Crystal record: La2ErAg (I4/mmm)

This crystal was modelled from La2YAg (I4/mmm) by replacing Y by Dy, then replacing Dy by Er.

The DFT code relaxed the cell in PBEsol, with the DFT code's soft PAW datasets, plane waves to 420 eV, Gaussian smearing of 0.1 eV. A copy was also relaxed with the machine-learned potential MACE-MPA-0.

Computing times, on virtual CPUs of a shared Intel Xeon server
Method | k-points | One run
PBEsol | 7×7×7 | 72 s on 16 CPUs
MACE-MPA-0 | n/a | under 1 s on 1 CPU
One run is the wall time to compute the 8-atom cell from scratch, at fixed geometry with those k-points, plus any analysis of its bands, orbitals and charges, which differs between methods.

PBEsol: Without U the 4f levels lie too near the Fermi level. The density of states is a broadened average over interpolated bands, and can be 20% or more from the value at the Fermi level itself. Bulk La2ErAg was computed with parallel spins. At its relaxed geometry under PBEsol, one antiparallel start ends within 15 meV per magnetic atom, so the true order is left open.

The crystal is tetragonal (I4/mmm). Its primitive cell in extended XYZ format, in Å:
8
Lattice="0 -5.228 0 -5.228 0 0 2.614 -2.614 -8.5237" pbc="T T T"
Er -2.614 -2.614 -2.607
Er 0 -5.228 -5.917
Ag -2.614 -5.228 -4.262
Ag 0 -2.614 -4.262
La 0 -2.614 0
La -2.614 0 0
La -2.614 -2.614 -6.139
La 0 -5.228 -2.385

Property | Method and value
Formation energy (eV/atom) | PBEsol gives −0.155, MACE-MPA-0 gives −0.140
Spin moment per atom (μB) | PBEsol gives 0.59
Volume per atom (Å³) | PBEsol gives 29.12, MACE-MPA-0 gives 30.40
Bulk modulus (GPa) | MACE-MPA-0 gives 40
Density of states at E_F (states/eV per atom) | PBEsol gives 2.63

It has no band gap in PBEsol, and the states at the Fermi level are mainly Er f and La d. r2SCAN in a DFT program has no result, as it didn't converge within the allowed steps.

At 0 K, MACE-MPA-0 finds no imaginary vibration in a supercell of 32 atoms.